Relaxed structures: W3VS8

Shear strain was applied to W3VS8 between [001] and [100]. The strain is the decrease of the right angle between them, in hundredths of a radian. Indices refer to the conventional cell of the ordered crystal (Pmm2). On the hexagonal axes of the simpler crystal in which V and W aren't told apart, [001] is of the type <10-10> and [100] is of the type <11-20>. Only the atoms relaxed in the strained cells.

W3VS8 (Pmm2), +1.2% shear strain between [001] and [100], relaxed in PBE+D3(BJ) (VASP):
{"group": "Pm", "cell": {"a": 3.152, "b": 11.917, "c": 5.464, "beta": 90.69}, "sites": [["S", "2c", 0.0014, 0.1265, 0.326], ["S", "2c", 0.4984, 0.3681, 0.1671], ["S", "2c", 0.5017, 0.128, 0.8397], ["S", "2c", 0.9984, 0.368, 0.6668], ["V", "1a", 0.5005, 0, 0.1698], ["W", "1a", 0.0001, 0, 0.6636], ["W", "1b", 0.4997, 0.5, 0.8337], ["W", "1b", 0.9997, 0.5, 0.3336]]}

W3VS8 (Pmm2), +2.4% shear strain between [001] and [100], relaxed in PBE+D3(BJ) (VASP):
{"group": "Pm", "cell": {"a": 3.152, "b": 11.917, "c": 5.465, "beta": 91.38}, "sites": [["S", "2c", 0.0031, 0.1265, 0.3261], ["S", "2c", 0.4966, 0.3681, 0.1671], ["S", "2c", 0.5037, 0.128, 0.8397], ["S", "2c", 0.9966, 0.368, 0.6668], ["V", "1a", 0.5012, 0, 0.1698], ["W", "1a", 0.0003, 0, 0.6636], ["W", "1b", 0.4992, 0.5, 0.8338], ["W", "1b", 0.9992, 0.5, 0.3337]]}

W3VS8 (Pmm2), +3.6% shear strain between [001] and [100], relaxed in PBE+D3(BJ) (VASP):
{"group": "Pm", "cell": {"a": 3.152, "b": 11.917, "c": 5.465, "beta": 92.06}, "sites": [["S", "2c", 0.0054, 0.1265, 0.3263], ["S", "2c", 0.4941, 0.3681, 0.1669], ["S", "2c", 0.5063, 0.128, 0.8398], ["S", "2c", 0.9941, 0.368, 0.6666], ["V", "1a", 0.5026, 0, 0.1698], ["W", "1a", 0.0012, 0, 0.6638], ["W", "1b", 0.498, 0.5, 0.8336], ["W", "1b", 0.9981, 0.5, 0.3335]]}
